Trigonal MnRu2CoGe2 from first principles

MnRu2CoGe2 was derived from MnFe2NiGe2 (P3m1; itself made from MnCoGe by substitution) by replacing Ni by Co, then replacing Fe by Ru.

How was it computed?
We optimised the atoms and lattice with plane-wave PBEsol in GPAW, keeping the symmetry. We then ran LAK (VASP) on the result. For comparison we relaxed it with the machine-learned potential SevenNet-l3i5.

Computing times, on virtual CPUs of a shared server
Method | k-points | One run
PBEsol (GPAW) | 11×11×8 | 2.1 min on 8 CPUs
LAK (VASP) | 11×11×8 | not given
SevenNet-l3i5 | n/a | under 1 s on 1 CPU
One run is the wall time to compute the 6-atom cell from scratch, at fixed geometry with those k-points, plus any analysis of its bands, orbitals and charges, which differs between methods.

The formation energy's elemental references include antiferromagnetic fcc Mn. Bulk MnRu2CoGe2 was computed with parallel spins. At its relaxed geometry under PBEsol, one antiparallel start ends within 15 meV per magnetic atom, so the true order is left open.

What does the calculation predict?
Formation energy (eV/atom): PBEsol gives −0.225, SevenNet-l3i5 gives −0.202
Spin moment per atom (μB): PBEsol gives 0.67, LAK gives 0.75
Volume per atom (Å³): PBEsol gives 12.77, SevenNet-l3i5 gives 13.22
Bulk modulus (GPa): SevenNet-l3i5 gives 199

It has no band gap in PBEsol, and the states at the Fermi level are mainly Ru d, Mn d and Co d.

What is known of its stability?
At 0 K, SevenNet-l3i5 finds it unstable, with imaginary vibration in a supercell of 48 atoms (down to 63i cm⁻¹).

Where are the atoms?
The crystal is trigonal (P3m1). Its primitive cell in JSON:
{"lattice_angstrom": [[4.1326, 0.0, 0.0], [-2.0663, 3.579, 0.0], [0.0, 0.0, 5.1805]], "species": ["Mn", "Ru", "Ru", "Co", "Ge", "Ge"], "fractional": [[0.0, 0.0, 0.0082], [0.0, 0.0, 0.496], [0.3333, 0.6667, 0.8229], [0.6667, 0.3333, 0.1754], [0.6667, 0.3333, 0.6952], [0.3333, 0.6667, 0.3022]]}